Relaxed structures: TlCr3Se5

In TlCr3Se5, one Cr atom in 12 (site 3 of 4) was replaced by Mn or Ni. All runs used one cell of 36 atoms, in which the atoms and the lattice relaxed.

TlCr3Se5 (P-1), spin-polarized, relaxed in PBEsol:
{"group": "P-1", "cell": {"a": 3.624, "b": 10.078, "c": 11.21, "alpha": 71.73, "beta": 80.7, "gamma": 79.65}, "sites": [["Cr", "1a", 0, 0, 0], ["Cr", "1g", 0, 0.5, 0.5], ["Cr", "2i", 0.3364, 0.4401, 0.8871], ["Cr", "2i", 0.4832, 0.7585, 0.2751], ["Se", "2i", 0.0752, 0.7408, 0.1088], ["Se", "2i", 0.0945, 0.2331, 0.5777], ["Se", "2i", 0.2469, 0.3872, 0.119], ["Se", "2i", 0.4172, 0.0116, 0.1541], ["Se", "2i", 0.4203, 0.5089, 0.6505], ["Tl", "2i", 0.2402, 0.8413, 0.6784]]}

TlCr3Se5 (started in P-1), spin-polarized, relaxed in HSE06:
{"group": "C2/m", "cell": {"a": 20.468, "b": 3.682, "c": 12.761, "beta": 122.55}, "sites": [["Cr", "2a", 0, 0, 0], ["Cr", "2c", 0, 0, 0.5], ["Cr", "4i", 0.0166, 0.5, 0.2737], ["Cr", "4i", 0.1635, 0.5, 0.8883], ["Se", "4i", 0.075, 0, 0.8919], ["Se", "4i", 0.0758, 0.5, 0.6512], ["Se", "4i", 0.0817, 0.5, 0.1535], ["Se", "4i", 0.0928, 0, 0.4222], ["Se", "4i", 0.2447, 0, 0.8819], ["Tl", "4i", 0.236, 0, 0.3141]]}

TlCr3Se5 (started in P-1), spin-polarized, relaxed in HSE12s:
{"group": "C2/m", "cell": {"a": 20.501, "b": 3.687, "c": 12.78, "beta": 122.56}, "sites": [["Cr", "2a", 0, 0, 0], ["Cr", "2c", 0, 0, 0.5], ["Cr", "4i", 0.0171, 0.5, 0.2741], ["Cr", "4i", 0.1637, 0.5, 0.8884], ["Se", "4i", 0.0748, 0, 0.8913], ["Se", "4i", 0.0755, 0.5, 0.6513], ["Se", "4i", 0.082, 0.5, 0.1536], ["Se", "4i", 0.0934, 0, 0.423], ["Se", "4i", 0.2448, 0, 0.8817], ["Tl", "4i", 0.236, 0, 0.314]]}

Mn substituting for Cr (site 3 of 4) in TlCr3Se5 (P-1), 1 in 12, spin-polarized, relaxed in PBEsol:
36
Lattice="0.0004 -7.251 -0.0004 9.9217 -1.8133 -0.0164 3.2585 1.8131 10.5669" pbc="T T T"
Cr 0.013 -3.622 0.003
Cr 0.011 -0.004 0.002
Se 7.714 -5.433 1.141
Se 7.714 -1.82 1.142
Mn 5.873 -7.251 1.169
Cr 5.939 -3.626 1.182
Se 4.2 -5.397 1.258
Se 4.202 -1.855 1.256
Se 0.602 -5.438 1.639
Se 0.615 -1.812 1.633
Cr 8.391 -7.252 2.89
Cr 8.424 -3.626 2.897
Tl 2.603 -3.626 3.394
Tl 2.621 0.003 3.39
Se 5.988 -7.251 3.693
Se 6.004 -3.626 3.69
Se 8.979 -5.448 4.45
Se 8.982 -1.804 4.45
Cr 6.592 -5.441 5.279
Cr 6.594 -1.81 5.278
Se 4.198 -5.441 6.105
Se 4.201 -1.81 6.106
Se 7.174 -3.626 6.869
Se 7.18 0 6.867
Tl 10.56 -7.253 7.134
Tl 10.569 -3.623 7.149
Cr 4.767 -3.626 7.653
Cr 4.768 0.001 7.656
Se 12.574 -5.438 8.919
Se 12.578 -1.814 8.923
Se 8.964 -5.439 9.278
Se 8.962 -1.812 9.294
Se 5.49 -5.437 9.416
Cr 7.268 -3.622 9.365
Se 5.488 -1.814 9.413
Cr 7.266 -0.004 9.366

Mn substituting for Cr (site 3 of 4) in TlCr3Se5 (P-1), 1 in 12, spin-polarized, relaxed in HSE06:
36
Lattice="0.0273 -7.3868 0.0023 10.3015 -1.8841 0.0389 3.4328 1.8311 10.7563" pbc="T T T"
Cr 0.028 -3.709 0.004
Cr 0.02 -0.029 0.021
Mn 6.133 -7.359 1.221
Se 8.037 -5.547 1.19
Cr 6.188 -3.694 1.214
Se 8.073 -1.92 1.22
Se 4.372 -5.413 1.297
Se 4.441 -1.9 1.272
Se 0.622 -5.549 1.669
Se 0.654 -1.868 1.654
Cr 8.743 -7.423 2.966
Cr 8.785 -3.73 2.967
Tl 2.639 -3.707 3.366
Tl 2.779 0.002 3.36
Se 6.323 -7.423 3.803
Se 6.371 -3.721 3.773
Se 9.315 -5.588 4.565
Se 9.301 -1.867 4.559
Cr 6.89 -5.569 5.397
Cr 6.878 -1.878 5.4
Se 4.456 -5.577 6.24
Se 4.443 -1.881 6.243
Se 7.406 -3.723 7.02
Se 7.395 -0.026 7.013
Tl 11.05 -7.434 7.407
Tl 11.119 -3.748 7.457
Cr 5.002 -3.729 7.826
Cr 4.99 -0.033 7.824
Se 13.143 -5.618 9.16
Se 13.136 -1.917 9.155
Se 9.283 -5.552 9.467
Se 9.295 -1.866 9.494
Se 5.765 -5.566 9.612
Cr 7.581 -3.703 9.574
Se 5.735 -1.874 9.591
Cr 7.572 -0.031 9.557

Mn substituting for Cr (site 3 of 4) in TlCr3Se5 (P-1), 1 in 12, spin-polarized, relaxed in HSE12s:
36
Lattice="0.0019 -7.3921 -0.0008 10.3605 -1.8507 0.1152 3.5428 1.8484 10.8105" pbc="T T T"
Cr 0.02 -3.685 0.025
Cr 0.018 -0.011 0.023
Mn 6.143 -7.393 1.225
Se 8.111 -5.498 1.285
Se 4.401 -5.447 1.312
Cr 6.194 -3.699 1.267
Se 4.405 -1.95 1.319
Se 8.11 -1.897 1.286
Se 0.619 -5.549 1.671
Se 0.665 -1.842 1.673
Cr 8.775 -7.394 3.018
Cr 8.838 -3.697 3.033
Tl 2.686 -3.709 3.328
Tl 2.907 -0.001 3.364
Se 6.408 -3.7 3.843
Se 6.376 -7.389 3.896
Se 9.381 -5.563 4.627
Se 9.373 -1.832 4.627
Cr 6.953 -5.55 5.481
Cr 6.94 -1.844 5.473
Se 4.516 -5.547 6.331
Se 4.505 -1.846 6.331
Se 7.494 -3.689 7.084
Se 7.496 -0.009 7.09
Tl 11.13 -7.387 7.492
Tl 11.2 -3.698 7.537
Cr 5.088 -3.695 7.907
Cr 5.091 -0.002 7.911
Se 13.276 -5.547 9.299
Se 13.283 -1.849 9.295
Se 9.414 -5.544 9.464
Cr 7.713 -3.688 9.634
Se 9.434 -1.848 9.586
Cr 7.713 -0.009 9.643
Se 5.863 -5.543 9.681
Se 5.849 -1.85 9.662

Ni substituting for Cr (site 3 of 4) in TlCr3Se5 (P-1), 1 in 12, spin-polarized, relaxed in PBEsol (doubtful):
36
Lattice="-0.0001 -7.2231 -0.0002 9.8838 -1.8056 0.0199 3.2843 1.8061 10.5122" pbc="T T T"
Cr 9.86 -5.416 0.029
Cr 9.858 -1.807 0.033
Se 7.656 -5.402 1.147
Se 7.654 -1.821 1.147
Ni 5.976 -7.223 1.213
Cr 5.886 -3.612 1.2
Se 4.258 -5.453 1.266
Se 4.262 -1.769 1.272
Se 0.569 -5.418 1.632
Se 0.61 -1.806 1.628
Cr 8.29 -7.222 2.874
Cr 8.366 -3.612 2.892
Tl 2.655 -3.619 3.302
Tl 2.628 0.004 3.363
Se 5.921 -7.223 3.691
Se 5.964 -3.611 3.694
Se 8.96 -5.432 4.418
Se 8.957 -1.791 4.42
Cr 6.594 -5.437 5.245
Cr 6.59 -1.785 5.247
Se 4.213 -5.417 6.1
Se 4.209 -1.805 6.097
Se 7.187 -3.614 6.836
Se 7.198 0.003 6.849
Tl 10.534 -7.203 7.145
Tl 10.534 -3.63 7.152
Cr 4.8 -3.608 7.636
Cr 4.795 -0.003 7.64
Se 12.556 -5.417 8.911
Se 12.552 -1.805 8.905
Se 8.982 -5.417 9.308
Se 8.961 -1.805 9.268
Se 5.499 -5.418 9.402
Cr 7.292 -3.628 9.353
Se 5.505 -1.804 9.403
Cr 7.291 0.017 9.364

Ni substituting for Cr (site 3 of 4) in TlCr3Se5 (P-1), 1 in 12, spin-polarized, relaxed in HSE06:
36
Lattice="0.0011 -7.353 -0.0004 10.2971 -1.8398 0.0796 3.4844 1.8384 10.7289" pbc="T T T"
Cr 10.301 -5.508 0.097
Cr 10.298 -1.848 0.095
Ni 6.143 -7.354 1.239
Se 8.014 -5.498 1.211
Cr 6.158 -3.678 1.24
Se 8.013 -1.857 1.211
Se 4.445 -5.5 1.31
Se 4.446 -1.857 1.313
Se 0.593 -5.518 1.664
Se 0.627 -1.835 1.657
Cr 8.674 -7.354 2.949
Cr 8.743 -3.677 2.966
Tl 2.753 -3.685 3.288
Tl 2.821 0.002 3.341
Se 6.283 -7.353 3.809
Se 6.325 -3.678 3.796
Se 9.301 -5.533 4.545
Se 9.297 -1.822 4.545
Cr 6.886 -5.525 5.405
Cr 6.88 -1.829 5.405
Se 4.463 -5.517 6.269
Se 4.46 -1.837 6.27
Se 7.453 -3.676 7.013
Se 7.453 -0.001 7.016
Tl 11.033 -7.335 7.429
Tl 11.039 -3.693 7.439
Cr 5.047 -3.675 7.837
Cr 5.045 -0.001 7.841
Se 13.166 -5.515 9.169
Se 13.168 -1.84 9.167
Se 9.357 -5.515 9.499
Se 9.343 -1.838 9.498
Se 5.793 -5.514 9.611
Cr 7.644 -3.682 9.569
Se 5.79 -1.839 9.605
Cr 7.643 0.005 9.576

Ni substituting for Cr (site 3 of 4) in TlCr3Se5 (P-1), 1 in 12, spin-polarized, relaxed in HSE12s:
36
Lattice="0.0018 -7.3686 -0.0008 10.3226 -1.8447 0.0681 3.4805 1.8424 10.7429" pbc="T T T"
Cr 10.327 -5.52 0.086
Cr 10.325 -1.854 0.084
Ni 6.139 -7.37 1.227
Se 8.044 -5.505 1.211
Cr 6.168 -3.687 1.235
Se 8.043 -1.866 1.212
Se 4.442 -5.498 1.309
Se 4.443 -1.876 1.313
Se 0.606 -5.53 1.665
Se 0.645 -1.838 1.661
Cr 8.713 -7.37 2.943
Cr 8.78 -3.686 2.96
Tl 2.75 -3.695 3.29
Tl 2.865 0 3.354
Se 6.32 -7.368 3.808
Se 6.357 -3.686 3.791
Se 9.325 -5.545 4.555
Se 9.319 -1.828 4.555
Cr 6.9 -5.536 5.409
Cr 6.892 -1.834 5.408
Se 4.466 -5.528 6.264
Se 4.46 -1.841 6.264
Se 7.446 -3.683 7.022
Se 7.446 -0.003 7.027
Tl 11.035 -7.351 7.418
Tl 11.045 -3.7 7.431
Cr 5.035 -3.683 7.847
Cr 5.036 -0.002 7.849
Se 13.177 -5.528 9.171
Se 13.179 -1.845 9.167
Se 9.365 -5.527 9.485
Se 9.356 -1.842 9.5
Se 5.792 -5.526 9.618
Cr 7.651 -3.688 9.578
Se 5.786 -1.844 9.608
Cr 7.65 0.003 9.584
